Relaxed structures: ZrCoSi

In ZrCoSi, a fraction x of the Co atoms was replaced by Ni. Every composition used one cell of 12 atoms with 4 of these sites, and the atoms and the lattice relaxed.

ZrCoSi (Pnma), relaxed in r2SCAN (VASP):
{"group": "Pnma", "cell": {"a": 6.455, "b": 3.846, "c": 7.071}, "sites": [["Co", "4c", 0.1425, 0.25, 0.4306], ["Si", "4c", 0.2167, 0.75, 0.6023], ["Zr", "4c", 0.0048, 0.25, 0.8045]]}

ZrCoSi (Pnma), relaxed in PBEsol (VASP):
{"group": "Pnma", "cell": {"a": 6.415, "b": 3.824, "c": 7.037}, "sites": [["Co", "4c", 0.144, 0.25, 0.4305], ["Si", "4c", 0.2166, 0.75, 0.6036], ["Zr", "4c", 0.0055, 0.25, 0.8059]]}

Zr4Co3NiSi4 (Pm), relaxed in PBEsol (VASP):
{"group": "Pm", "cell": {"a": 6.419, "b": 3.8, "c": 7.102, "beta": 90.18}, "sites": [["Co", "1a", 0.1431, 0, 0.4319], ["Co", "1b", 0.3595, 0.5, 0.9336], ["Co", "1b", 0.8581, 0.5, 0.5663], ["Ni", "1a", 0.6462, 0, 0.0665], ["Si", "1a", 0.2808, 0, 0.1057], ["Si", "1a", 0.7803, 0, 0.3982], ["Si", "1b", 0.2163, 0.5, 0.6059], ["Si", "1b", 0.7206, 0.5, 0.889], ["Zr", "1a", 0.0101, 0, 0.8074], ["Zr", "1a", 0.506, 0, 0.6911], ["Zr", "1b", 0.4875, 0.5, 0.3116], ["Zr", "1b", 0.9916, 0.5, 0.1927]]}

Zr2CoNiSi2 (Pmc21), relaxed in PBEsol (VASP):
{"group": "Pmc2_1", "cell": {"a": 3.782, "b": 7.156, "c": 6.424}, "sites": [["Co", "2a", 0, 0.3131, 0.1383], ["Ni", "2b", 0.5, 0.1852, 0.8551], ["Si", "2a", 0, 0.3632, 0.7796], ["Si", "2b", 0.5, 0.1456, 0.2223], ["Zr", "2a", 0, 0.0627, 0.5148], ["Zr", "2b", 0.5, 0.4399, 0.4899]]}

Zr4CoNi3Si4 (Pm), relaxed in r2SCAN (VASP):
{"group": "Pm", "cell": {"a": 6.47, "b": 3.8, "c": 7.22, "beta": 90.1}, "sites": [["Co", "1a", 0.3636, 0, 0.0628], ["Ni", "1a", 0.8579, 0, 0.4376], ["Ni", "1b", 0.1427, 0.5, 0.5634], ["Ni", "1b", 0.6425, 0.5, 0.9363], ["Si", "1a", 0.222, 0, 0.3873], ["Si", "1a", 0.7225, 0, 0.1094], ["Si", "1b", 0.2783, 0.5, 0.8962], ["Si", "1b", 0.7751, 0.5, 0.6095], ["Zr", "1a", 0.4844, 0, 0.6888], ["Zr", "1a", 0.9876, 0, 0.813], ["Zr", "1b", 0.0139, 0.5, 0.1872], ["Zr", "1b", 0.5096, 0.5, 0.3085]]}

Zr4CoNi3Si4 (Pm), relaxed in PBEsol (VASP):
{"group": "Pm", "cell": {"a": 6.426, "b": 3.78, "c": 7.19, "beta": 90.09}, "sites": [["Co", "1a", 0.3617, 0, 0.0631], ["Ni", "1a", 0.8569, 0, 0.4374], ["Ni", "1b", 0.1435, 0.5, 0.5635], ["Ni", "1b", 0.6439, 0.5, 0.9364], ["Si", "1a", 0.2223, 0, 0.3859], ["Si", "1a", 0.7224, 0, 0.1109], ["Si", "1b", 0.2783, 0.5, 0.8943], ["Si", "1b", 0.7751, 0.5, 0.6111], ["Zr", "1a", 0.4837, 0, 0.6876], ["Zr", "1a", 0.9867, 0, 0.8139], ["Zr", "1b", 0.0148, 0.5, 0.1861], ["Zr", "1b", 0.5107, 0.5, 0.3099]]}

ZrNiSi (Pnma), relaxed in r2SCAN (VASP):
{"group": "Pnma", "cell": {"a": 6.468, "b": 3.8, "c": 7.251}, "sites": [["Ni", "4c", 0.1397, 0.25, 0.4385], ["Si", "4c", 0.2255, 0.75, 0.6114], ["Zr", "4c", 0.015, 0.25, 0.8127]]}

ZrNiSi (Pnma), relaxed in PBEsol (VASP):
{"group": "Pnma", "cell": {"a": 6.425, "b": 3.777, "c": 7.222}, "sites": [["Ni", "4c", 0.1406, 0.25, 0.4385], ["Si", "4c", 0.2256, 0.75, 0.6128], ["Zr", "4c", 0.0162, 0.25, 0.8137]]}
